Relaxed structures: MgGa2O4

In MgGa2O4, every Ga atom was replaced by Al or In. Each began in the structure of MgGa2O4, and the atoms and the lattice relaxed within its symmetry.

MgGa2O4 (Imma), relaxed in r2SCAN:
{"group": "Imma", "cell": {"a": 5.814, "b": 5.898, "c": 8.241}, "sites": [["Ga", "4a", 0, 0, 0], ["Ga", "4e", 0, 0.25, 0.3653], ["Mg", "4d", 0.25, 0.25, 0.75], ["O", "8h", 0, 0.0089, 0.7625], ["O", "8i", 0.2359, 0.25, 0.9997]]}

MgGa2O4 (Imma), relaxed in r2SCAN+D3(BJ)-ATM:
{"group": "Imma", "cell": {"a": 5.803, "b": 5.887, "c": 8.225}, "sites": [["Ga", "4a", 0, 0, 0], ["Ga", "4e", 0, 0.25, 0.3654], ["Mg", "4d", 0.25, 0.25, 0.75], ["O", "8h", 0, 0.009, 0.7623], ["O", "8i", 0.236, 0.25, 0.9996]]}

MgAl2O4 (Imma), relaxed in r2SCAN+D3(BJ)-ATM:
{"group": "Imma", "cell": {"a": 5.638, "b": 5.703, "c": 8.024}, "sites": [["Al", "4a", 0, 0, 0], ["Al", "4e", 0, 0.25, 0.6344], ["Mg", "4c", 0.25, 0.25, 0.25], ["O", "8h", 0, 0.0009, 0.2347], ["O", "8i", 0.2354, 0.25, 0.9967]]}

MgIn2O4 (Imma), relaxed in r2SCAN:
{"group": "Imma", "cell": {"a": 6.242, "b": 6.358, "c": 8.845}, "sites": [["In", "4a", 0, 0, 0], ["In", "4e", 0, 0.25, 0.3692], ["Mg", "4d", 0.25, 0.25, 0.75], ["O", "8h", 0, 0.0242, 0.7572], ["O", "8i", 0.2357, 0.25, 0.9881]]}

MgIn2O4 (Imma), relaxed in r2SCAN+D3(BJ)-ATM:
{"group": "Imma", "cell": {"a": 6.227, "b": 6.346, "c": 8.826}, "sites": [["In", "4a", 0, 0, 0], ["In", "4e", 0, 0.25, 0.3691], ["Mg", "4d", 0.25, 0.25, 0.75], ["O", "8h", 0, 0.0244, 0.757], ["O", "8i", 0.2358, 0.25, 0.988]]}

MgAl2O4 (Imma), held on the lattice of MgGa2O4, relaxed in r2SCAN:
{"group": "Imma", "cell": {"a": 5.815, "b": 5.898, "c": 8.241}, "sites": [["Al", "4a", 0, 0, 0], ["Al", "4e", 0, 0.25, 0.3631], ["Mg", "4d", 0.25, 0.25, 0.75], ["O", "8h", 0, 0.0002, 0.7667], ["O", "8i", 0.235, 0.25, 0.0046]]}

MgAl2O4 (Imma), held on the lattice of MgGa2O4, relaxed in r2SCAN+D3(BJ)-ATM:
{"group": "Imma", "cell": {"a": 5.803, "b": 5.887, "c": 8.225}, "sites": [["Al", "4a", 0, 0, 0], ["Al", "4e", 0, 0.25, 0.3633], ["Mg", "4d", 0.25, 0.25, 0.75], ["O", "8h", 0, 0.0003, 0.7666], ["O", "8i", 0.235, 0.25, 0.0045]]}
